Relaxed structures: RhCo2Ni3Al6

In RhCo2Ni3Al6, one Al atom in 24 (site 4 of 6) was replaced by Si, Ga or Ge. All runs used one cell of 48 atoms, in which the atoms and the lattice relaxed.

RhCo2Ni3Al6 (P4mm), spin-polarized, relaxed in PBEsol:
{"group": "P4mm", "cell": {"a": 2.868, "c": 17.265}, "sites": [["Al", "1a", 0, 0, 0.0846], ["Al", "1a", 0, 0, 0.2463], ["Al", "1a", 0, 0, 0.4116], ["Al", "1a", 0, 0, 0.5769], ["Al", "1a", 0, 0, 0.7577], ["Al", "1a", 0, 0, 0.923], ["Co", "1b", 0.5, 0.5, 0.0032], ["Co", "1b", 0.5, 0.5, 0.1656], ["Ni", "1b", 0.5, 0.5, 0.3283], ["Ni", "1b", 0.5, 0.5, 0.4939], ["Ni", "1b", 0.5, 0.5, 0.8407], ["Rh", "1b", 0.5, 0.5, 0.6682]]}

RhCo2Ni3Al6 (P4mm), spin-polarized, relaxed in r2SCAN (doubtful):
{"group": "P4mm", "cell": {"a": 2.884, "c": 17.188}, "sites": [["Al", "1a", 0, 0, 0.0844], ["Al", "1a", 0, 0, 0.2457], ["Al", "1a", 0, 0, 0.412], ["Al", "1a", 0, 0, 0.5769], ["Al", "1a", 0, 0, 0.7577], ["Al", "1a", 0, 0, 0.9235], ["Co", "1b", 0.5, 0.5, 0.0024], ["Co", "1b", 0.5, 0.5, 0.1663], ["Ni", "1b", 0.5, 0.5, 0.3293], ["Ni", "1b", 0.5, 0.5, 0.4942], ["Ni", "1b", 0.5, 0.5, 0.8396], ["Rh", "1b", 0.5, 0.5, 0.668]]}

Ga substituting for Al (site 4 of 6) in RhCo2Ni3Al6 (P4mm), 1 in 24, spin-polarized, relaxed in PBEsol:
{"group": "I4mm", "cell": {"a": 5.732, "c": 34.576}, "sites": [["Al", "2a", 0, 0, 0.0442], ["Al", "2a", 0, 0, 0.1268], ["Al", "2a", 0, 0, 0.2077], ["Al", "2a", 0, 0, 0.2885], ["Al", "2a", 0, 0, 0.3711], ["Al", "2a", 0, 0, 0.4612], ["Al", "2a", 0, 0, 0.6272], ["Al", "2a", 0, 0, 0.7077], ["Al", "2a", 0, 0, 0.7885], ["Al", "2a", 0, 0, 0.8711], ["Al", "2a", 0, 0, 0.9616], ["Al", "4b", 0, 0.5, 0.0442], ["Al", "4b", 0, 0.5, 0.127], ["Al", "4b", 0, 0.5, 0.2077], ["Al", "4b", 0, 0.5, 0.2885], ["Al", "4b", 0, 0.5, 0.3711], ["Al", "4b", 0, 0.5, 0.4614], ["Co", "8c", 0.2499, 0.2499, 0.1672], ["Co", "8c", 0.25, 0.25, 0.2484], ["Ga", "2a", 0, 0, 0.5442], ["Ni", "8c", 0.2499, 0.2499, 0.0859], ["Ni", "8c", 0.2499, 0.2499, 0.003], ["Ni", "8c", 0.25, 0.25, 0.3297], ["Rh", "8c", 0.2499, 0.2499, 0.9159]]}

Ga substituting for Al (site 4 of 6) in RhCo2Ni3Al6 (P4mm), 1 in 24, spin-polarized, relaxed in r2SCAN (doubtful):
{"group": "I4mm", "cell": {"a": 5.768, "c": 34.384}, "sites": [["Al", "2a", 0, 0, 0.0441], ["Al", "2a", 0, 0, 0.1271], ["Al", "2a", 0, 0, 0.2078], ["Al", "2a", 0, 0, 0.2883], ["Al", "2a", 0, 0, 0.3711], ["Al", "2a", 0, 0, 0.4613], ["Al", "2a", 0, 0, 0.6275], ["Al", "2a", 0, 0, 0.7078], ["Al", "2a", 0, 0, 0.7883], ["Al", "2a", 0, 0, 0.8711], ["Al", "2a", 0, 0, 0.9616], ["Al", "4b", 0, 0.5, 0.044], ["Al", "4b", 0, 0.5, 0.1272], ["Al", "4b", 0, 0.5, 0.2078], ["Al", "4b", 0, 0.5, 0.2883], ["Al", "4b", 0, 0.5, 0.3711], ["Al", "4b", 0, 0.5, 0.4615], ["Co", "8c", 0.2499, 0.2499, 0.1669], ["Co", "8c", 0.25, 0.25, 0.2488], ["Ga", "2a", 0, 0, 0.544], ["Ni", "8c", 0.2497, 0.2497, 0.0028], ["Ni", "8c", 0.2499, 0.2499, 0.0854], ["Ni", "8c", 0.25, 0.25, 0.3302], ["Rh", "8c", 0.25, 0.25, 0.9159]]}

Ge substituting for Al (site 4 of 6) in RhCo2Ni3Al6 (P4mm), 1 in 24, spin-polarized, relaxed in PBEsol:
{"group": "I4mm", "cell": {"a": 5.723, "c": 34.702}, "sites": [["Al", "2a", 0, 0, 0.0442], ["Al", "2a", 0, 0, 0.1267], ["Al", "2a", 0, 0, 0.2078], ["Al", "2a", 0, 0, 0.2885], ["Al", "2a", 0, 0, 0.3711], ["Al", "2a", 0, 0, 0.4603], ["Al", "2a", 0, 0, 0.628], ["Al", "2a", 0, 0, 0.7079], ["Al", "2a", 0, 0, 0.7885], ["Al", "2a", 0, 0, 0.871], ["Al", "2a", 0, 0, 0.9618], ["Al", "4b", 0, 0.5, 0.0442], ["Al", "4b", 0, 0.5, 0.1271], ["Al", "4b", 0, 0.5, 0.2078], ["Al", "4b", 0, 0.5, 0.2885], ["Al", "4b", 0, 0.5, 0.371], ["Al", "4b", 0, 0.5, 0.4613], ["Co", "8c", 0.2496, 0.2496, 0.1673], ["Co", "8c", 0.25, 0.25, 0.7484], ["Ge", "2a", 0, 0, 0.5442], ["Ni", "8c", 0.2477, 0.2477, 0.5031], ["Ni", "8c", 0.2477, 0.2477, 0.5857], ["Ni", "8c", 0.2498, 0.2498, 0.3297], ["Rh", "8c", 0.2496, 0.2496, 0.9159]]}

Ge substituting for Al (site 4 of 6) in RhCo2Ni3Al6 (P4mm), 1 in 24, spin-polarized, relaxed in r2SCAN (doubtful):
{"group": "I4mm", "cell": {"a": 5.763, "c": 34.453}, "sites": [["Al", "2a", 0, 0, 0.0441], ["Al", "2a", 0, 0, 0.127], ["Al", "2a", 0, 0, 0.2078], ["Al", "2a", 0, 0, 0.2882], ["Al", "2a", 0, 0, 0.371], ["Al", "2a", 0, 0, 0.4604], ["Al", "2a", 0, 0, 0.6283], ["Al", "2a", 0, 0, 0.708], ["Al", "2a", 0, 0, 0.7882], ["Al", "2a", 0, 0, 0.871], ["Al", "2a", 0, 0, 0.9618], ["Al", "4b", 0, 0.5, 0.0441], ["Al", "4b", 0, 0.5, 0.1275], ["Al", "4b", 0, 0.5, 0.2079], ["Al", "4b", 0, 0.5, 0.2882], ["Al", "4b", 0, 0.5, 0.371], ["Al", "4b", 0, 0.5, 0.4613], ["Co", "8c", 0.2496, 0.2496, 0.1669], ["Co", "8c", 0.25, 0.25, 0.2488], ["Ge", "2a", 0, 0, 0.5439], ["Ni", "8c", 0.2475, 0.2475, 0.5853], ["Ni", "8c", 0.248, 0.248, 0.5031], ["Ni", "8c", 0.2499, 0.2499, 0.3301], ["Rh", "8c", 0.2497, 0.2497, 0.9158]]}
